Relaxed structures: La2Au4GaSi3

One point defect at a time was put into La2Au4GaSi3: La vacancy; La-on-Au antisite (site 1 of 3); Au vacancy (site 3 of 3). The perfect cell has 30 atoms. Its lattice was held, and the atoms relaxed.

La2Au4GaSi3 (P-4m2), relaxed in r2SCAN:
{"group": "P-4m2", "cell": {"a": 4.379, "c": 10.392}, "sites": [["Au", "1a", 0, 0, 0], ["Au", "1b", 0.5, 0.5, 0], ["Au", "2g", 0, 0.5, 0.6305], ["Ga", "1c", 0.5, 0.5, 0.5], ["La", "2g", 0, 0.5, 0.2475], ["Si", "1d", 0, 0, 0.5], ["Si", "2g", 0, 0.5, 0.8682]]}

La2Au4GaSi3 (P-4m2), relaxed in PBEsol:
{"group": "P-4m2", "cell": {"a": 4.342, "c": 10.305}, "sites": [["Au", "1a", 0, 0, 0], ["Au", "1b", 0.5, 0.5, 0], ["Au", "2g", 0, 0.5, 0.6308], ["Ga", "1c", 0.5, 0.5, 0.5], ["La", "2g", 0, 0.5, 0.2482], ["Si", "1d", 0, 0, 0.5], ["Si", "2g", 0, 0.5, 0.868]]}

A neutral La vacancy in La2Au4GaSi3 (P-4m2), 30-atom cell, relaxed in r2SCAN:
29
Lattice="-4.379 4.379 0 -4.379 -8.7581 0 0 0 10.3925" pbc="T T T"
Au -6.566 -6.553 0.005
Au -8.746 -4.363 0.011
Au -4.391 -4.395 0.011
Au -6.571 -2.205 0.005
Au -2.19 -2.19 0.003
Au -4.379 0 0.012
Si -6.569 -4.379 1.387
Si -2.215 -4.404 1.387
Si -2.165 0.025 1.387
La -4.399 -2.224 2.579
La -4.359 2.224 2.579
Au -6.569 -4.379 3.827
Au -6.557 0.018 3.842
Au -2.201 -0.018 3.842
Ga -6.503 -6.576 5.139
Ga -6.634 -2.182 5.139
Si -4.374 -8.735 5.155
Si -4.384 -4.402 5.155
Ga -2.19 -2.19 5.225
Si -4.379 0 5.217
Au -4.405 -2.204 6.544
Au -4.354 2.204 6.544
Au -4.379 -6.569 6.593
La -6.569 -4.379 7.805
La -2.192 -4.379 7.819
La -2.187 0 7.819
Si -4.385 -2.189 9.027
Si -4.373 2.189 9.027
Si -4.379 -6.569 9.052

A neutral La vacancy in La2Au4GaSi3 (P-4m2), 30-atom cell, relaxed in PBEsol:
29
Lattice="-4.3416 4.3416 0 -4.3418 -8.6834 0 0 0 10.305" pbc="T T T"
Au -6.514 -6.502 0.001
Au -8.675 -4.334 0.005
Au -4.35 -4.35 0.005
Au -6.511 -2.182 0.001
Au -2.171 -2.171 0.005
Au -4.342 0 0.014
Si -2.194 -4.365 1.373
Si -6.513 -4.342 1.369
Si -2.148 0.023 1.373
La -4.357 -2.201 2.566
La -4.326 2.201 2.566
Au -6.513 -4.342 3.786
Au -6.503 0.016 3.806
Au -2.18 -0.016 3.806
Si -4.335 -8.667 5.117
Ga -6.46 -6.517 5.103
Si -4.348 -4.358 5.117
Ga -6.566 -2.167 5.103
Ga -2.171 -2.171 5.182
Si -4.342 0 5.174
Au -4.342 -6.513 6.536
Au -4.364 -2.183 6.495
Au -4.319 2.183 6.495
La -6.513 -4.342 7.738
La -2.174 -4.343 7.749
La -2.168 0.001 7.749
Si -4.344 -2.168 8.947
Si -4.339 2.167 8.947
Si -4.342 -6.513 8.973

A neutral La-on-Au antisite (site 1 of 3) in La2Au4GaSi3 (P-4m2), 30-atom cell, relaxed in r2SCAN:
{"group": "C222", "cell": {"a": 6.193, "b": 18.579, "c": 10.392}, "sites": [["Au", "2b", 0, 0.5, 0], ["Au", "4g", 0, 0.1655, 0], ["Au", "4g", 0, 0.3243, 0], ["Au", "4k", 0.25, 0.25, 0.6323], ["Au", "8l", 0.2494, 0.0834, 0.3751], ["Ga", "2c", 0, 0.5, 0.5], ["Ga", "4h", 0, 0.1683, 0.5], ["La", "2a", 0, 0, 0], ["La", "4k", 0.25, 0.25, 0.2541], ["La", "8l", 0.2494, 0.4154, 0.7405], ["Si", "2d", 0, 0, 0.5], ["Si", "4h", 0, 0.3324, 0.5], ["Si", "4k", 0.25, 0.25, 0.8662], ["Si", "8l", 0.2187, 0.4072, 0.141]]}

A neutral La-on-Au antisite (site 1 of 3) in La2Au4GaSi3 (P-4m2), 30-atom cell, relaxed in PBEsol:
{"group": "C222", "cell": {"a": 6.14, "b": 18.421, "c": 10.305}, "sites": [["Au", "2b", 0, 0.5, 0], ["Au", "4g", 0, 0.1655, 0], ["Au", "4g", 0, 0.3243, 0], ["Au", "4k", 0.25, 0.25, 0.6317], ["Au", "8l", 0.2498, 0.0833, 0.3741], ["Ga", "2c", 0, 0.5, 0.5], ["Ga", "4h", 0, 0.1679, 0.5], ["La", "2a", 0, 0, 0], ["La", "4k", 0.25, 0.25, 0.2547], ["La", "8l", 0.2487, 0.0841, 0.7418], ["Si", "2d", 0, 0, 0.5], ["Si", "4h", 0, 0.3327, 0.5], ["Si", "4k", 0.25, 0.25, 0.8654], ["Si", "8l", 0.218, 0.4072, 0.1404]]}

A neutral Au vacancy (site 3 of 3) in La2Au4GaSi3 (P-4m2), 30-atom cell, relaxed in r2SCAN:
29
Lattice="-4.379 4.379 0 -4.379 -8.7581 0 0 0 10.3925" pbc="T T T"
Au -2.19 -2.19 0.012
Si -6.569 -4.379 1.371
Si -6.567 -0.016 1.373
Si -2.192 0.016 1.373
La -4.379 -6.569 2.476
La -4.379 -2.191 2.607
La -4.379 2.191 2.607
Au -6.569 -4.379 3.873
Au -6.581 -0.064 3.855
Au -2.177 0.064 3.855
Ga -2.19 -2.19 5.149
Si -4.379 0 5.141
Si -4.366 -8.669 5.194
Si -4.393 -4.468 5.194
Ga -5.994 -6.582 5.546
Ga -7.143 -2.176 5.546
Au -4.473 -2.199 6.43
Au -4.285 2.199 6.43
La -6.569 -4.379 7.798
La -2.205 -4.366 7.784
La -2.174 -0.013 7.784
Si -4.379 -6.569 8.934
Si -4.377 -2.173 8.969
Si -4.381 2.173 8.969
Au -4.379 -4.368 10.362
Au -6.552 -2.188 10.363
Au -4.379 0 10.39
Au -2.206 2.188 10.363
Au -4.379 4.368 10.362

A neutral Au vacancy (site 3 of 3) in La2Au4GaSi3 (P-4m2), 30-atom cell, relaxed in PBEsol:
29
Lattice="-4.3416 4.3416 0 -4.3418 -8.6834 0 0 0 10.305" pbc="T T T"
Au -2.171 -2.171 0.014
Au -4.342 0 0
Si -6.513 -4.342 1.364
Si -6.515 -0.019 1.366
Si -2.168 0.019 1.366
La -4.342 -6.513 2.471
La -4.34 -2.174 2.582
La -4.343 2.173 2.582
Au -6.513 -4.342 3.849
Au -6.53 -0.072 3.828
Au -2.154 0.071 3.828
Ga -2.171 -2.171 5.112
Si -4.342 0 5.1
Si -4.327 -8.603 5.17
Si -4.356 -4.422 5.17
Ga -5.97 -6.521 5.507
Ga -7.056 -2.163 5.507
Au -4.445 -2.178 6.384
Au -4.238 2.178 6.384
La -6.513 -4.342 7.733
La -2.181 -4.316 7.718
La -2.16 -0.026 7.718
Si -4.342 -6.513 8.766
Si -4.345 -2.158 8.895
Si -4.339 2.158 8.895
Au -4.34 -8.677 10.266
Au -6.509 -6.512 10.268
Au -4.343 -4.348 10.266
Au -6.516 -2.171 10.268
